Relaxed structures: Ti2TaMo6

Films of Ti2TaMo6 with (010) faces were cut to different thicknesses. Each has the bulk's composition, and bare surfaces. Indices refer to the conventional cell of the ordered crystal (C2/m). On the hexagonal axes of the simpler crystal in which Ti and Mo aren't told apart, (010) is of the type {10-10}. The in-plane lattice was held at the bulk's, and all atoms relaxed.

The (010) surface of Ti2TaMo6 (C2/m), 6.6 Å film, relaxed in r2SCAN:
9
Lattice="2.7673 -0.0011 0 -0.1627 7.8097 0 0 0 17.4517" pbc="T T F"
Mo 1.82 2.581 6.549
Mo 0.785 5.228 6.549
Mo 0 0 6.559
Ti 0.893 1.272 8.726
Ta -0.081 3.905 8.726
Ti 1.711 6.537 8.726
Mo 0 0 10.893
Mo 1.82 2.581 10.902
Mo 0.785 5.228 10.902

The (010) surface of Ti2TaMo6 (C2/m), 6.6 Å film, relaxed in PBEsol:
9
Lattice="2.7468 -0.0001 0 -0.1588 7.7431 0 0 0 17.4517" pbc="T T F"
Mo 0 0 6.575
Mo 1.798 2.559 6.563
Mo 0.79 5.184 6.563
Ti 0.885 1.263 8.726
Ta -0.079 3.872 8.726
Ti 1.703 6.48 8.726
Mo 0 0 10.877
Mo 1.798 2.559 10.889
Mo 0.79 5.184 10.889

The (010) surface of Ti2TaMo6 (C2/m), 13.2 Å film, relaxed in r2SCAN:
18
Lattice="2.7673 -0.0011 0 -0.1627 7.8097 0 0 0 24.0506" pbc="T T F"
Mo 1.829 2.581 6.549
Mo 0.776 5.228 6.549
Mo 0 0 6.569
Ti 0.889 1.274 8.686
Ta -0.081 3.905 8.693
Ti 1.716 6.535 8.686
Mo 1.8 2.592 10.95
Mo 0.805 5.216 10.95
Mo 0 0 10.956
Mo 0.886 1.312 13.101
Mo -0.081 3.905 13.095
Mo 1.718 6.497 13.101
Ta 0 0 15.358
Ti 1.797 2.63 15.365
Ti 0.807 5.178 15.365
Mo 0.857 1.323 17.502
Mo -0.081 3.905 17.482
Mo 1.747 6.486 17.502

The (010) surface of Ti2TaMo6 (C2/m), 13.2 Å film, relaxed in PBEsol:
18
Lattice="2.7468 -0.0001 0 -0.1588 7.7431 0 0 0 24.0506" pbc="T T F"
Mo 0 0 6.607
Mo 1.806 2.56 6.584
Mo 0.782 5.183 6.584
Ti 0.88 1.263 8.709
Ta -0.079 3.872 8.718
Ti 1.708 6.48 8.709
Mo 0 0 10.956
Mo 1.786 2.57 10.956
Mo 0.802 5.173 10.956
Mo 0.882 1.301 13.095
Mo -0.079 3.872 13.095
Mo 1.706 6.442 13.095
Ta 0 0 15.333
Ti 1.787 2.609 15.342
Ti 0.801 5.134 15.342
Mo -0.079 3.872 17.443
Mo 0.862 1.312 17.466
Mo 1.726 6.431 17.466

The (010) surface of Ti2TaMo6 (C2/m), 19.8 Å film, relaxed in r2SCAN:
27
Lattice="2.7673 -0.0011 0 -0.1627 7.8097 0 0 0 30.6495" pbc="T T F"
Mo 0 0 6.547
Mo 1.829 2.58 6.526
Mo 0.775 5.228 6.526
Ti 0.89 1.273 8.665
Ta -0.081 3.905 8.67
Ti 1.714 6.535 8.665
Mo 0 0 10.932
Mo 1.799 2.594 10.924
Mo 0.805 5.214 10.924
Mo 0.887 1.311 13.081
Mo -0.081 3.905 13.076
Mo 1.718 6.498 13.081
Ta 0 0 15.325
Ti 1.803 2.628 15.325
Ti 0.802 5.18 15.325
Mo 0.887 1.311 17.569
Mo -0.081 3.905 17.574
Mo 1.718 6.498 17.569
Mo 0 0 19.717
Mo 1.799 2.594 19.725
Mo 0.805 5.214 19.725
Ti 0.89 1.273 21.985
Ta -0.081 3.905 21.98
Ti 1.714 6.535 21.985
Mo 0 0 24.102
Mo 1.829 2.58 24.123
Mo 0.775 5.228 24.123

The (010) surface of Ti2TaMo6 (C2/m), 19.8 Å film, relaxed in PBEsol:
27
Lattice="2.7468 -0.0001 0 -0.1588 7.7431 0 0 0 30.6495" pbc="T T F"
Mo 0 0 6.605
Mo 1.807 2.559 6.581
Mo 0.782 5.184 6.581
Ti 0.882 1.263 8.706
Ta -0.079 3.872 8.714
Ti 1.706 6.48 8.706
Mo 0 0 10.952
Mo 1.786 2.572 10.95
Mo 0.802 5.171 10.95
Mo 0.883 1.3 13.096
Mo -0.079 3.872 13.097
Mo 1.705 6.443 13.096
Ta 0 0 15.325
Ti 1.794 2.609 15.325
Ti 0.794 5.134 15.325
Mo 0.883 1.3 17.554
Mo -0.079 3.872 17.553
Mo 1.705 6.443 17.554
Mo 0 0 19.697
Mo 1.786 2.572 19.699
Mo 0.802 5.171 19.699
Ti 0.882 1.263 21.944
Ta -0.079 3.872 21.936
Ti 1.706 6.48 21.944
Mo 0 0 24.045
Mo 1.807 2.559 24.069
Mo 0.782 5.184 24.069
